Relaxed structures: ZnSiPSb

Superlattices of ZnSiPSb and ZnGePSb were built with (001) interfaces. Each has n planes of Si and then n of Ge, and n was varied. Indices refer to the conventional cell of the ordered crystal (Cc). Each stands free: its atoms and lattice relaxed, so the two kinds of layer share one in-plane lattice. The two pure crystals are given unstrained, in the same structure.

ZnSiPSb (Cc), relaxed in HSE06 (VASP):
{"group": "Cc", "cell": {"a": 8.122, "b": 8.126, "c": 6.792, "beta": 125.22}, "sites": [["P", "4a", 0.3722, 0.115, 0.2501], ["Sb", "4a", 0.3595, 0.3714, 0.7498], ["Si", "4a", 0.4733, 0.1071, 0.0003], ["Zn", "4a", 0.0135, 0.1471, 0.9998]]}

Zn2SiGeP2Sb2 (P1), 1 + 1 superlattice, relaxed in PBEsol (GPAW):
8
Lattice="5.7262 -0.0006 -0.0014 -0.0021 5.7339 -0.0162 -2.7689 -2.7877 5.6022" pbc="T T T"
Zn 4.95 0.931 -0.002
Si 2.085 3.325 -0.01
P 0.718 2.134 1.365
Sb 3.555 4.938 1.353
Ge 1.952 0.7 2.794
Zn -0.464 3.573 2.787
P 0.682 -0.684 4.228
Sb 3.613 2.158 4.214

Zn2SiGeP2Sb2 (P1), 1 + 1 superlattice, relaxed in r2SCAN (VASP):
8
Lattice="5.7563 -0.0017 -0.001 -0.0032 5.7652 -0.0165 -2.7825 -2.8026 5.624" pbc="T T T"
Si 2.098 3.335 -0.009
P 0.735 2.145 1.369
Sb 3.56 4.968 1.362
Ge 1.957 0.707 2.807
Zn -0.466 3.593 2.796
P 0.687 -0.673 4.244
Sb 3.635 2.157 4.23
Zn 2.192 -1.87 5.619

Zn2SiGeP2Sb2 (P1), 2 + 2 superlattice, relaxed in HSE06 (VASP):
16
Lattice="0.0026 -5.7772 0.0034 -5.7768 0.001 0.0036 -0.1835 -0.1842 -11.2291" pbc="T T T"
P -5.189 -3.819 -9.876
Sb -2.393 -0.972 -9.875
Ge -3.978 -5.248 -8.434
Zn -0.638 -2.359 -8.449
Sb -2.333 -3.775 -7.017
P -5.229 -0.858 -7.013
Ge -0.867 -5.403 -5.591
Zn -3.756 -2.062 -5.584
Sb -5.217 -3.722 -4.157
P -2.239 -0.887 -4.152
Zn -3.462 -5.153 -2.774
Si -1.041 -2.266 -2.785
P -2.271 -3.593 -1.4
Sb -5.157 -0.854 -1.401
Zn -0.772 -4.839 -0.024
Si -3.663 -2.415 -0.016

Zn2SiGeP2Sb2 (P1), 2 + 2 superlattice, relaxed in PBEsol (GPAW):
16
Lattice="0.0023 -5.7304 0.0094 -5.7308 0.0008 0.0096 -0.1705 -0.1709 -11.1849" pbc="T T T"
P -5.168 -3.774 -9.829
Sb -2.331 -0.955 -9.832
Ge -3.934 -5.2 -8.393
Zn -0.615 -2.335 -8.411
Sb -2.305 -3.706 -6.984
P -5.176 -0.878 -6.978
Ge -0.86 -5.355 -5.563
Zn -3.721 -2.035 -5.556
Sb -5.144 -3.687 -4.134
P -2.252 -0.874 -4.129
Zn -3.431 -5.108 -2.755
Si -1.032 -2.249 -2.771
P -2.252 -3.594 -1.387
Sb -5.116 -0.818 -1.39
Zn -0.769 -4.793 -0.016
Si -3.636 -2.394 -0.01

Zn2SiGeP2Sb2 (P1), 2 + 2 superlattice, relaxed in r2SCAN (VASP):
16
Lattice="0.0032 -5.7613 0.009 -5.7612 0.0016 0.0095 -0.1716 -0.1727 -11.225" pbc="T T T"
P -5.182 -3.792 -9.864
Sb -2.358 -0.953 -9.866
Ge -3.966 -5.227 -8.421
Zn -0.63 -2.35 -8.443
Sb -2.317 -3.746 -7.007
P -5.206 -0.872 -7.005
Ge -0.858 -5.391 -5.584
Zn -3.737 -2.048 -5.578
Sb -5.18 -3.706 -4.149
P -2.246 -0.879 -4.146
Zn -3.443 -5.137 -2.766
Si -1.042 -2.259 -2.782
P -2.262 -3.596 -1.393
Sb -5.14 -0.829 -1.394
Zn -0.771 -4.816 -0.016
Si -3.654 -2.412 -0.009

Zn2SiGeP2Sb2 (P1), 3 + 3 superlattice, relaxed in HSE06 (VASP):
24
Lattice="0.0022 -5.7779 0.0064 -5.7757 0.0006 0.0017 2.6058 2.6211 -16.8371" pbc="T T T"
P -2.396 -1.014 -15.506
Sb 0.4 1.84 -15.509
Ge -1.186 -2.441 -14.06
Zn 2.151 0.449 -14.087
P -2.447 1.948 -12.651
Sb 0.46 -0.959 -12.649
Ge -3.854 -2.59 -11.217
Zn -0.97 0.754 -11.222
P 0.528 -3.828 -9.79
Sb -2.381 -0.947 -9.796
Zn -0.667 -2.358 -8.356
Ge -4.01 0.531 -8.379
Sb -2.332 -3.819 -6.937
P 0.509 -0.839 -6.934
Zn -3.761 -2.064 -5.551
Si -0.875 0.358 -5.572
Sb 0.531 -3.76 -4.182
P -2.2 -0.865 -4.181
Zn -3.453 -5.148 -2.8
Si -1.029 -2.264 -2.802
P -2.27 -3.584 -1.423
Sb -5.143 -0.852 -1.426
Zn -0.767 -4.835 -0.051
Si -3.66 -2.413 -0.034

Zn2SiGeP2Sb2 (P1), 3 + 3 superlattice, relaxed in PBEsol (GPAW):
24
Lattice="0 -5.731 0.0105 -5.7283 -0.0016 0.0055 2.5966 2.6128 -16.7875" pbc="T T T"
P -2.397 -0.994 -15.457
Sb 0.442 1.836 -15.463
Ge -1.164 -2.415 -14.013
Zn 2.153 0.453 -14.044
Sb 0.465 -0.908 -12.61
P -2.415 1.907 -12.61
Ge -3.821 -2.56 -11.179
Zn -0.956 0.765 -11.184
P 0.493 -3.785 -9.754
Sb -2.323 -0.934 -9.766
Ge -3.972 0.525 -8.354
Zn -0.654 -2.335 -8.323
Sb -2.313 -3.757 -6.912
P 0.51 -0.863 -6.909
Si -0.868 0.357 -5.557
Zn -3.728 -2.04 -5.526
Sb 0.556 -3.729 -4.169
P -2.21 -0.854 -4.165
Zn -3.419 -5.109 -2.784
Si -1.019 -2.248 -2.791
P -2.253 -3.585 -1.415
Sb -5.102 -0.816 -1.417
Zn -0.767 -4.787 -0.047
Si -3.633 -2.392 -0.028

Zn2SiGeP2Sb2 (P1), 3 + 3 superlattice, relaxed in r2SCAN (VASP):
24
Lattice="0.0011 -5.7612 0.01 -5.7582 -0.0004 0.0051 2.6083 2.6245 -16.8535" pbc="T T T"
P -2.398 -0.994 -15.516
Sb 0.427 1.847 -15.519
Ge -1.18 -2.424 -14.068
Zn 2.162 0.46 -14.093
Sb 0.469 -0.931 -12.658
P -2.425 1.931 -12.657
Ge -3.837 -2.583 -11.224
Zn -0.956 0.765 -11.227
P 0.512 -3.806 -9.794
Sb -2.353 -0.936 -9.806
Zn -0.659 -2.345 -8.363
Ge -4.001 0.53 -8.386
Sb -2.322 -3.79 -6.945
P 0.511 -0.853 -6.939
Zn -3.746 -2.053 -5.557
Si -0.872 0.351 -5.578
Sb 0.549 -3.746 -4.187
P -2.21 -0.86 -4.184
Zn -3.438 -5.135 -2.796
Si -1.032 -2.258 -2.803
P -2.262 -3.592 -1.42
Sb -5.128 -0.83 -1.421
Zn -0.767 -4.814 -0.041
Si -3.649 -2.412 -0.029

ZnGePSb (Cc), relaxed in PBEsol (GPAW):
{"group": "Cc", "cell": {"a": 8.148, "b": 8.152, "c": 6.919, "beta": 125.16}, "sites": [["Ge", "4a", 0.4732, 0.1093, 0.9998], ["P", "4a", 0.3645, 0.124, 0.2505], ["Sb", "4a", 0.3675, 0.3794, 0.7494], ["Zn", "4a", 0.0134, 0.1487, 0.0003]]}

ZnGePSb (Cc), relaxed in r2SCAN (VASP):
{"group": "Cc", "cell": {"a": 8.189, "b": 8.195, "c": 6.946, "beta": 125.21}, "sites": [["Ge", "4a", 0.473, 0.1083, 0.0002], ["P", "4a", 0.3657, 0.1228, 0.2504], ["Sb", "4a", 0.3666, 0.3777, 0.7496], ["Zn", "4a", 0.0132, 0.1484, 0.9999]]}
